Relaxed structures: CaGaGeH

In CaGaGeH, one Ga atom in 9 was replaced by Zn or Sn. All runs used one cell of 36 atoms, in which the atoms and the lattice relaxed.

CaGaGeH (P3m1), relaxed in PBE (GPAW):
{"group": "P3m1", "cell": {"a": 4.166, "c": 4.811}, "sites": [["Ca", "1b", "1/3", "2/3", 0.0016], ["Ga", "1a", 0, 0, 0.4376], ["Ge", "1c", "2/3", "1/3", 0.5765], ["H", "1a", 0, 0, 0.0655]]}

Zn substituting for Ga in CaGaGeH (P3m1), 1 in 9, relaxed in PBE (GPAW):
{"group": "R3m", "cell": {"a": 12.483, "c": 14.442}, "sites": [["Ca", "9b", 0.2202, 0.1101, 0.3315], ["Ca", "9b", 0.2206, 0.1103, 0.0015], ["Ca", "9b", 0.2221, 0.4443, 0.332], ["Ga", "3a", 0, 0, 0.5197], ["Ga", "3a", 0, 0, 0.8541], ["Ga", "18c", 0.0001, 0.3345, 0.8537], ["Ge", "9b", 0.11, 0.22, 0.1418], ["Ge", "9b", 0.1104, 0.5552, 0.1414], ["Ge", "9b", 0.1109, 0.5555, 0.4744], ["H", "3a", 0, 0, 0.3115], ["H", "3a", 0, 0, 0.6441], ["H", "3a", 0, 0, 0.9779], ["H", "18c", 0.0001, 0.3336, 0.6448], ["Zn", "3a", 0, 0, 0.1906]]}

Sn substituting for Ga in CaGaGeH (P3m1), 1 in 9, relaxed in PBE (GPAW):
{"group": "R3m", "cell": {"a": 12.606, "c": 14.485}, "sites": [["Ca", "9b", 0.2211, 0.4422, 0.9988], ["Ca", "9b", 0.2216, 0.4431, 0.6665], ["Ca", "9b", 0.2218, 0.1109, 0.6658], ["Ga", "3a", 0, 0, 0.5202], ["Ga", "3a", 0, 0, 0.8549], ["Ga", "18c", 0.0047, 0.335, 0.5216], ["Ge", "9b", 0.0966, 0.5483, 0.8077], ["Ge", "9b", 0.1107, 0.2213, 0.4732], ["Ge", "9b", 0.1107, 0.2214, 0.8088], ["H", "3a", 0, 0, 0.3132], ["H", "3a", 0, 0, 0.6445], ["H", "3a", 0, 0, 0.9807], ["H", "18c", 0.0002, 0.3352, 0.3123], ["Sn", "3a", 0, 0, 0.1772]]}
